Relaxed structures from a DFT study of As on Al's site in AlN (P63mc)

They can include metastable forms, forms that only their symmetry keeps from distorting, and reference structures, such as a clean host or a free molecule. Many lattices were held, and may come from another functional.

A supercell with the defect (35 Al, 1 As and 36 N atoms, charge +2), relaxed in r2SCAN:
72
Lattice="9.3154 0 0 4.6577 8.0673 0 0 0 9.952" pbc="T T T"
Al 3.144 1.823 0.023
Al 6.172 1.823 0.023
As 9.315 1.793 0.015
Al 4.658 4.482 0.009
Al 7.718 4.5 0.023
Al 10.913 4.501 0.023
Al 6.204 7.123 0.023
Al 12.427 7.123 0.023
Al 9.316 7.171 0.019
N 9.313 1.791 1.843
N 3.101 1.792 1.901
N 6.21 1.792 1.901
N 4.655 4.48 1.903
N 7.76 4.477 1.901
N 10.866 4.477 1.901
N 6.206 7.17 1.901
N 9.313 7.169 1.909
N 12.42 7.17 1.901
Al 1.6 0.869 2.516
Al 4.657 0.892 2.507
Al 7.715 0.869 2.516
Al 3.111 3.589 2.51
Al 6.204 3.589 2.51
Al 9.315 3.64 2.516
Al 4.658 6.267 2.51
Al 7.767 6.277 2.507
Al 10.864 6.277 2.507
N 1.548 0.902 4.39
N 4.66 0.9 4.397
N 7.772 0.902 4.39
N 3.107 3.587 4.399
N 6.213 3.587 4.399
N 9.318 3.58 4.39
N 4.66 6.277 4.399
N 7.764 6.276 4.397
N 10.872 6.276 4.397
Al 3.111 1.798 4.984
Al 6.205 1.798 4.984
Al 9.316 1.793 4.979
Al 4.658 4.482 4.986
Al 7.756 4.485 4.984
Al 10.875 4.485 4.984
Al 6.209 7.164 4.984
Al 9.316 7.171 4.984
Al 12.422 7.164 4.984
N 3.1 1.789 6.891
N 6.211 1.788 6.891
N 9.313 1.791 6.88
N 4.655 4.48 6.885
N 7.764 4.478 6.891
N 10.862 4.478 6.891
N 6.208 7.173 6.891
N 9.313 7.169 6.882
N 12.418 7.173 6.891
Al 1.552 0.897 7.406
Al 7.763 0.897 7.406
Al 9.315 3.584 7.406
Al 4.657 0.89 7.458
Al 3.109 3.588 7.462
Al 6.206 3.588 7.462
Al 4.658 6.27 7.462
Al 7.768 6.277 7.458
Al 10.863 6.277 7.458
N 1.499 0.931 9.381
N 4.66 0.895 9.366
N 7.822 0.931 9.381
N 9.318 3.522 9.381
N 3.107 3.587 9.366
N 6.213 3.587 9.366
N 4.66 6.277 9.366
N 7.769 6.279 9.366
N 10.867 6.279 9.366

A supercell with the defect (95 Al, 1 As and 96 N atoms, charge +2), relaxed in r2SCAN:
192
Lattice="12.4205 0 0 6.2102 10.7565 0 0 0 14.928" pbc="T T T"
Al 3.149 1.823 0.022
Al 6.21 1.793 0.003
Al 9.272 1.823 0.022
As 12.421 1.793 0.01
Al 4.668 4.488 0.006
Al 7.752 4.488 0.006
Al 10.819 4.505 0.022
Al 14.021 4.505 0.022
Al 6.21 7.158 0.006
Al 9.315 7.171 0.004
Al 12.421 7.177 0.011
Al 15.526 7.171 0.003
Al 7.758 9.807 0.022
Al 17.083 9.807 0.022
Al 10.873 9.858 0.011
Al 13.969 9.858 0.01
N 12.42 1.792 1.84
N 3.1 1.793 1.9
N 6.21 1.792 1.899
N 9.319 1.794 1.9
N 4.655 4.48 1.901
N 7.764 4.48 1.901
N 10.868 4.477 1.901
N 13.971 4.477 1.9
N 6.21 7.172 1.901
N 9.315 7.17 1.899
N 12.42 7.169 1.905
N 15.525 7.171 1.899
N 7.759 9.862 1.901
N 10.866 9.86 1.904
N 13.974 9.86 1.904
N 17.081 9.863 1.9
Al 1.6 0.868 2.521
Al 4.668 0.892 2.503
Al 7.753 0.893 2.503
Al 10.82 0.869 2.52
Al 3.114 3.591 2.511
Al 6.21 3.586 2.499
Al 9.306 3.591 2.511
Al 12.42 3.641 2.521
Al 4.658 6.274 2.5
Al 7.762 6.274 2.5
Al 10.866 6.285 2.503
Al 13.975 6.285 2.503
Al 6.21 8.953 2.511
Al 9.324 8.957 2.503
Al 12.421 8.964 2.502
Al 15.517 8.957 2.503
N 1.543 0.903 4.388
N 4.655 0.898 4.394
N 7.767 0.898 4.394
N 10.879 0.903 4.389
N 3.104 3.585 4.397
N 6.211 3.585 4.393
N 9.317 3.585 4.397
N 12.421 3.574 4.389
N 4.658 6.275 4.393
N 7.764 6.275 4.393
N 10.869 6.272 4.394
N 13.973 6.272 4.394
N 6.211 8.965 4.397
N 9.313 8.966 4.394
N 12.421 8.964 4.395
N 15.529 8.966 4.394
Al 3.109 1.796 4.996
Al 6.21 1.794 4.99
Al 9.311 1.796 4.996
Al 12.42 1.793 5.014
Al 4.661 4.483 4.99
Al 7.76 4.484 4.99
Al 10.863 4.484 4.996
Al 13.978 4.484 4.996
Al 6.21 7.167 4.99
Al 9.314 7.17 4.99
Al 12.42 7.172 4.99
Al 15.527 7.17 4.99
Al 7.762 9.855 4.996
Al 10.869 9.86 4.99
Al 13.972 9.86 4.99
Al 17.079 9.855 4.996
N 3.102 1.791 6.888
N 6.21 1.792 6.885
N 9.317 1.791 6.888
N 12.42 1.792 6.901
N 4.656 4.481 6.886
N 7.763 4.481 6.886
N 10.869 4.48 6.888
N 13.971 4.48 6.888
N 6.21 7.171 6.886
N 9.315 7.171 6.885
N 12.42 7.17 6.885
N 15.525 7.171 6.885
N 7.762 9.862 6.888
N 10.867 9.86 6.885
N 13.973 9.86 6.885
N 17.078 9.862 6.888
Al 1.557 0.894 7.482
Al 4.66 0.895 7.474
Al 7.761 0.895 7.474
Al 10.864 0.894 7.482
Al 3.107 3.587 7.476
Al 6.21 3.585 7.474
Al 9.313 3.587 7.476
Al 12.42 3.591 7.482
Al 4.658 6.275 7.474
Al 7.763 6.275 7.474
Al 10.868 6.277 7.474
Al 13.973 6.277 7.474
Al 6.21 8.961 7.476
Al 9.318 8.962 7.474
Al 12.421 8.964 7.472
Al 15.523 8.962 7.474
N 1.556 0.895 9.385
N 4.659 0.897 9.375
N 7.763 0.897 9.375
N 10.866 0.895 9.385
N 3.106 3.586 9.377
N 6.211 3.585 9.374
N 9.316 3.586 9.377
N 12.421 3.589 9.385
N 4.658 6.275 9.374
N 7.764 6.275 9.374
N 10.868 6.276 9.375
N 13.974 6.276 9.375
N 6.211 8.964 9.377
N 9.316 8.964 9.375
N 12.421 8.964 9.371
N 15.526 8.964 9.375
Al 12.421 1.793 9.933
Al 3.113 1.795 9.953
Al 6.21 1.794 9.957
Al 9.308 1.795 9.953
Al 4.661 4.484 9.956
Al 7.759 4.484 9.956
Al 10.862 4.488 9.952
Al 13.979 4.488 9.953
Al 6.21 7.167 9.956
Al 9.314 7.17 9.956
Al 12.421 7.174 9.955
Al 15.527 7.171 9.956
Al 7.765 9.852 9.953
Al 10.87 9.859 9.955
Al 13.971 9.859 9.955
Al 17.076 9.852 9.953
N 3.103 1.792 11.867
N 6.21 1.792 11.861
N 9.317 1.792 11.867
N 12.42 1.793 11.852
N 4.657 4.481 11.859
N 7.762 4.482 11.859
N 10.868 4.48 11.867
N 13.972 4.48 11.867
N 6.21 7.17 11.859
N 9.315 7.171 11.861
N 12.42 7.171 11.858
N 15.525 7.171 11.861
N 7.762 9.861 11.867
N 10.868 9.86 11.858
N 13.973 9.86 11.858
N 17.079 9.861 11.867
Al 1.553 0.896 12.371
Al 4.663 0.892 12.436
Al 7.758 0.892 12.436
Al 10.868 0.896 12.371
Al 3.113 3.59 12.436
Al 6.21 3.586 12.44
Al 9.308 3.59 12.436
Al 12.42 3.586 12.371
Al 4.658 6.274 12.44
Al 7.762 6.274 12.44
Al 10.869 6.281 12.436
Al 13.972 6.281 12.436
Al 6.21 8.954 12.436
Al 9.322 8.962 12.436
Al 12.421 8.964 12.44
Al 15.519 8.962 12.436
N 4.646 0.894 14.341
N 7.776 0.894 14.341
N 3.105 3.585 14.342
N 6.211 3.583 14.342
N 9.316 3.586 14.342
N 4.655 6.276 14.342
N 7.766 6.277 14.342
N 10.877 6.266 14.341
N 13.965 6.266 14.341
N 6.211 8.964 14.342
N 9.313 8.976 14.341
N 12.421 8.964 14.344
N 15.53 8.977 14.341
N 1.495 0.929 14.354
N 10.926 0.93 14.354
N 12.42 3.52 14.354

A supercell with the defect (35 Al, 1 As and 36 N atoms, charge +2), relaxed in HSE06 with r2SCAN's correction to the forces for the k-mesh:
72
Lattice="9.3133 0 0 4.6567 8.0656 0 0 0 9.9491" pbc="T T T"
Al 3.142 1.822 0.024
Al 6.171 1.822 0.024
As 9.313 1.792 0.014
Al 4.657 4.481 0.009
Al 7.717 4.499 0.023
Al 10.91 4.499 0.024
Al 6.202 7.122 0.023
Al 12.425 7.122 0.024
Al 9.313 7.17 0.02
N 9.311 1.79 1.835
N 3.1 1.791 1.901
N 6.209 1.791 1.901
N 4.654 4.479 1.902
N 7.759 4.476 1.901
N 10.863 4.476 1.901
N 6.204 7.169 1.901
N 9.311 7.167 1.909
N 12.417 7.168 1.901
Al 1.599 0.869 2.515
Al 4.656 0.891 2.506
Al 7.714 0.869 2.515
Al 3.111 3.588 2.509
Al 6.202 3.588 2.509
Al 9.313 3.638 2.515
Al 4.657 6.266 2.509
Al 7.765 6.275 2.506
Al 10.861 6.275 2.506
N 1.548 0.902 4.388
N 4.659 0.9 4.396
N 7.77 0.902 4.388
N 3.107 3.587 4.398
N 6.212 3.587 4.398
N 9.316 3.579 4.388
N 4.659 6.276 4.398
N 7.762 6.275 4.396
N 10.87 6.275 4.396
Al 3.11 1.797 4.982
Al 6.203 1.797 4.982
Al 9.314 1.793 4.977
Al 4.657 4.481 4.985
Al 7.754 4.484 4.982
Al 10.873 4.484 4.982
Al 6.208 7.162 4.982
Al 9.314 7.17 4.982
Al 12.419 7.162 4.982
N 3.099 1.788 6.889
N 6.21 1.788 6.889
N 9.311 1.79 6.877
N 4.654 4.479 6.883
N 7.762 4.477 6.89
N 10.86 4.477 6.89
N 6.207 7.171 6.89
N 9.311 7.167 6.881
N 12.415 7.171 6.889
Al 1.551 0.897 7.403
Al 7.762 0.896 7.403
Al 9.313 3.583 7.403
Al 4.656 0.89 7.456
Al 3.109 3.587 7.459
Al 6.204 3.587 7.46
Al 4.656 6.268 7.46
Al 7.766 6.276 7.456
Al 10.86 6.276 7.456
N 1.493 0.934 9.381
N 4.659 0.895 9.364
N 7.825 0.934 9.381
N 9.316 3.515 9.381
N 3.106 3.587 9.364
N 6.212 3.586 9.364
N 4.659 6.277 9.364
N 7.767 6.277 9.364
N 10.865 6.277 9.364

A supercell with the defect (35 Al, 1 As and 36 N atoms, charge +2), relaxed in PBEsol with r2SCAN's correction to the forces for the k-mesh:
72
Lattice="9.3391 0 0 4.6695 8.0879 0 0 0 9.9644" pbc="T T T"
Al 3.152 1.827 0.022
Al 6.188 1.827 0.022
As 9.339 1.798 0.013
Al 4.67 4.493 0.008
Al 7.738 4.512 0.022
Al 10.94 4.512 0.022
Al 6.22 7.141 0.022
Al 12.459 7.142 0.022
Al 9.34 7.19 0.019
N 3.108 1.796 1.905
N 6.225 1.796 1.905
N 9.336 1.795 1.851
N 4.667 4.491 1.906
N 7.78 4.488 1.905
N 10.893 4.488 1.905
N 6.221 7.188 1.905
N 9.336 7.187 1.913
N 12.452 7.188 1.905
Al 1.603 0.871 2.52
Al 4.669 0.894 2.509
Al 7.736 0.871 2.52
Al 3.119 3.598 2.512
Al 6.219 3.598 2.512
Al 9.339 3.648 2.52
Al 4.669 6.283 2.512
Al 7.786 6.292 2.509
Al 10.892 6.292 2.509
N 1.552 0.905 4.399
N 4.672 0.903 4.404
N 7.792 0.905 4.399
N 3.115 3.597 4.406
N 6.229 3.597 4.406
N 9.342 3.589 4.399
N 4.672 6.293 4.406
N 7.784 6.292 4.404
N 10.9 6.292 4.404
Al 3.119 1.803 4.989
Al 6.22 1.803 4.989
Al 9.339 1.798 4.987
Al 4.67 4.493 4.991
Al 7.776 4.496 4.989
Al 10.903 4.496 4.989
Al 6.225 7.182 4.989
Al 9.339 7.19 4.989
Al 12.454 7.182 4.989
N 3.108 1.793 6.901
N 6.226 1.793 6.9
N 9.336 1.795 6.891
N 4.667 4.491 6.894
N 7.782 4.49 6.901
N 10.89 4.49 6.901
N 6.224 7.19 6.9
N 9.336 7.187 6.891
N 12.449 7.19 6.9
Al 1.556 0.898 7.413
Al 7.782 0.898 7.413
Al 9.339 3.594 7.413
Al 4.669 0.892 7.466
Al 3.117 3.597 7.47
Al 6.221 3.597 7.47
Al 4.669 6.285 7.47
Al 7.788 6.293 7.466
Al 10.89 6.293 7.466
N 1.506 0.932 9.391
N 4.672 0.896 9.378
N 7.838 0.932 9.391
N 9.342 3.536 9.391
N 3.115 3.597 9.378
N 6.229 3.597 9.378
N 4.672 6.294 9.378
N 7.79 6.295 9.378
N 10.894 6.296 9.378
